Relaxed structures: ZrTaNbN3

A uniaxial stress strained ZrTaNbN3 along [100]. Positive strain is tensile. Indices refer to the conventional cell of the ordered crystal (Imm2). The atoms and the rest of the lattice relaxed, so that the only stress is the imposed one.

ZrTaNbN3 (Imm2), -0.5% uniaxial strain along [100], relaxed in PBE (VASP):
{"group": "Imm2", "cell": {"a": 3.127, "b": 4.473, "c": 9.611}, "sites": [["N", "2a", 0, 0, 0.0075], ["N", "2a", 0, 0, 0.3298], ["N", "2a", 0, 0, 0.664], ["Nb", "2b", 0, 0.5, 0.3295], ["Ta", "2b", 0, 0.5, 0.6745], ["Zr", "2b", 0, 0.5, 0.9948]]}

ZrTaNbN3 (Imm2), +0.5% uniaxial strain along [100], relaxed in PBE (VASP):
{"group": "Imm2", "cell": {"a": 3.159, "b": 4.471, "c": 9.558}, "sites": [["N", "2a", 0, 0, 0.0076], ["N", "2a", 0, 0, 0.3296], ["N", "2a", 0, 0, 0.664], ["Nb", "2b", 0, 0.5, 0.3296], ["Ta", "2b", 0, 0.5, 0.6743], ["Zr", "2b", 0, 0.5, 0.9949]]}

ZrTaNbN3 (Imm2), +1% uniaxial strain along [100], relaxed in PBE (VASP):
{"group": "Imm2", "cell": {"a": 3.174, "b": 4.47, "c": 9.531}, "sites": [["N", "2a", 0, 0, 0.0076], ["N", "2a", 0, 0, 0.3295], ["N", "2a", 0, 0, 0.6641], ["Nb", "2b", 0, 0.5, 0.3297], ["Ta", "2b", 0, 0.5, 0.6741], ["Zr", "2b", 0, 0.5, 0.995]]}

ZrTaNbN3 (Imm2), +1% uniaxial strain along [100], other dimensions held, relaxed in PBE (VASP):
{"group": "Imm2", "cell": {"a": 3.174, "b": 4.472, "c": 9.584}, "sites": [["N", "2a", 0, 0, 0.0081], ["N", "2a", 0, 0, 0.3299], ["N", "2a", 0, 0, 0.6635], ["Nb", "2b", 0, 0.5, 0.329], ["Ta", "2b", 0, 0.5, 0.675], ["Zr", "2b", 0, 0.5, 0.9946]]}
